Relaxed structures: MnSe

In MnSe, one Mn atom in 14 was replaced by Ga or Sb. All runs used one cell of 28 atoms, in which the atoms and the lattice relaxed.

Ga substituting for Mn in MnSe (R-3m), 1 in 14, spin-polarized, relaxed in PBEsol (VASP):
{"group": "R-3", "cell": {"a": 9.903, "c": 18.428}, "sites": [["Ga", "3a", 0, 0, 0], ["Mn", "3b", 0, 0, 0.5], ["Mn", "18f", 0.0476, 0.239, 0.6667], ["Mn", "18f", 0.0499, 0.2387, 0.1673], ["Se", "6c", 0, 0, 0.2506], ["Se", "18f", 0.0469, 0.2376, 0.4164], ["Se", "18f", 0.0482, 0.2407, 0.9146]]}

Sb substituting for Mn in MnSe (R-3m), 1 in 14, spin-polarized, relaxed in PBEsol (VASP):
{"group": "R-3", "cell": {"a": 9.968, "c": 18.509}, "sites": [["Mn", "3b", 0, 0, 0.5], ["Mn", "18f", 0.0406, 0.2321, 0.6652], ["Mn", "18f", 0.0599, 0.2382, 0.1647], ["Sb", "3a", 0, 0, 0], ["Se", "6c", 0, 0, 0.2494], ["Se", "18f", 0.044, 0.2369, 0.4169], ["Se", "18f", 0.0555, 0.2545, 0.9141]]}
